Relaxed structures: SrCoSeO6

One point defect at a time was put into SrCoSeO6: Sr interstitial; H interstitial. The perfect cell has 27 atoms. Its lattice was held, and the atoms relaxed.

A neutral Sr interstitial in SrCoSeO6 (P312), 27-atom cell, spin-polarized, relaxed in PBEsol (doubtful):
{"group": "R32", "cell": {"a": 8.406, "c": 16.193}, "sites": [["Co", "3a", 0, 0, 0], ["Co", "6c", 0, 0, 0.3227], ["O", "18f", 0.0647, 0.8637, 0.9344], ["O", "18f", 0.0779, 0.8588, 0.2627], ["O", "18f", 0.0993, 0.8851, 0.612], ["Se", "9d", 0, 0.668, 0], ["Sr", "3b", 0, 0, 0.5], ["Sr", "9e", 0, 0.3825, 0.5]]}

A neutral H interstitial in SrCoSeO6 (P312), 27-atom cell, spin-polarized, relaxed in r2SCAN:
28
Lattice="2.4236 -4.1978 5.4427 2.4236 4.1978 5.4427 -4.8471 0 5.4427" pbc="T T T"
H 0.396 0.686 3.221
O 0.822 1.433 3.693
O 0.899 -1.534 3.769
O -1.809 0.118 3.81
Sr 0.017 -0.096 5.591
O 1.487 -2.609 7.147
O -0.894 -1.659 7.122
O -2.945 0.07 7.09
O -0.868 1.626 7.114
O 1.873 0.118 7.169
O 1.56 2.659 7.213
Se -2.3 1.405 8.068
Se 0.044 -2.731 8.193
Co -2.406 -1.421 8.166
Co 2.434 -1.335 8.171
Se 2.422 1.444 8.238
Co 0.009 2.886 8.22
O -1.796 0.082 9.143
O -1.477 -2.552 9.219
O 0.849 -1.501 9.167
O 3.058 0.086 9.222
O -1.52 2.565 9.224
O 0.982 1.638 9.262
Sr -2.414 -4.162 10.9
Sr 0.004 0.049 10.903
O -0.814 -1.569 12.637
O 1.86 0.044 12.643
O -0.947 1.655 12.6

A neutral H interstitial in SrCoSeO6 (P312), 27-atom cell, spin-polarized, relaxed in PBEsol:
28
Lattice="2.4267 -4.2031 5.3978 2.4267 4.2031 5.3978 -4.8533 0 5.3978" pbc="T T T"
H 0.373 0.693 3.149
O 0.795 1.44 3.662
O 0.917 -1.534 3.766
O -1.79 0.085 3.771
Sr 0.001 -0.092 5.54
O -2.959 0.064 7.046
O -0.868 1.636 7.048
O 1.491 -2.59 7.071
O -0.905 -1.622 7.08
O 1.886 0.085 7.093
O 1.569 2.666 7.125
Se -2.304 1.421 8.027
Se 0.019 -2.765 8.12
Co -2.396 -1.382 8.121
Co 2.422 -1.33 8.098
Co 0.039 2.862 8.141
Se 2.451 1.46 8.156
O 0.89 -1.518 9.103
O -1.8 0.078 9.11
O -1.548 2.6 9.149
O -1.456 -2.561 9.172
O 3.039 0.055 9.159
O 0.975 1.63 9.178
Sr -2.404 -4.154 10.802
Sr 0.02 0.053 10.826
O -0.859 -1.582 12.506
O 1.854 0.057 12.516
O -0.926 1.633 12.507
